Monoclinic GaAlInB5N8 from first principles

This crystal was modelled from GaAl2B5N8 (Pm; itself made from BN by substitution) by replacing 50% of the Al by In in an ordered pattern.

Our DFT code relaxed the cell in PBEsol, with our DFT code's soft PAW datasets, plane waves to 420 eV, Gaussian smearing of 0.02 eV. That geometry also served for the hybrid PBE0 (VASP). A copy was also relaxed with the machine-learned potential PET-OMAD-S.

Computing times, on virtual CPUs of a shared Intel Xeon (Granite Rapids) server
Method | k-points | One run
PBEsol (our DFT code) | 5×9×3 | 75 s on 1 CPU
r2SCAN (our DFT code) | 5×9×3 | 50 s on 1 CPU
PBE0 (VASP) | 3×5×2 | not given
PET-OMAD-S | n/a | under 1 s on 1 CPU
One run is the wall time to compute the 16-atom cell from scratch, at fixed geometry with those k-points, plus any analysis of its bands, orbitals and charges, which differs between methods.

The crystal is monoclinic (Pm). Its primitive cell in POSCAR format:
GaAlInB5N8
1.0
4.7669 0 -0.0001
0 2.7827 0
-0.0005 0 9.9023
B N In Al Ga
5 8 1 1 1
Direct
0.0361 0 0.9205
0.0248 0.5 0.6553
0.9877 0 0.4101
0.4341 0.5 0.3322
0.0044 0.5 0.1756
0.3381 0 0.9408
0.9542 0.5 0.8329
0.3375 0.5 0.6428
0.9008 0 0.579
0.333 0 0.3978
0.8639 0.5 0.3357
0.3299 0.5 0.1935
0.9102 0 0.0916
0.5296 0.5 0.8258
0.5043 0 0.5618
0.5115 0 0.1047

At 0 K, PBEsol finds no imaginary vibration at the zone centre.

Property | Method and value
Band gap (eV) | PBEsol gives 2.55, PBE0 gives 4.70
Formation energy (eV/atom) | PBEsol gives −0.596, PET-OMAD-S gives −0.627
Volume per atom (Å³) | PBEsol gives 8.21, PET-OMAD-S gives 8.22
Mean static permittivity | PBEsol gives 11.2
Bulk modulus (GPa) | PBEsol gives 235, PET-OMAD-S gives 232
Harmonic-mean electron mass (m_e) | PBEsol gives 0.759

In PBEsol the gap is direct; the valence edge is mainly N p; the conduction edge is mainly N p, In s and N s.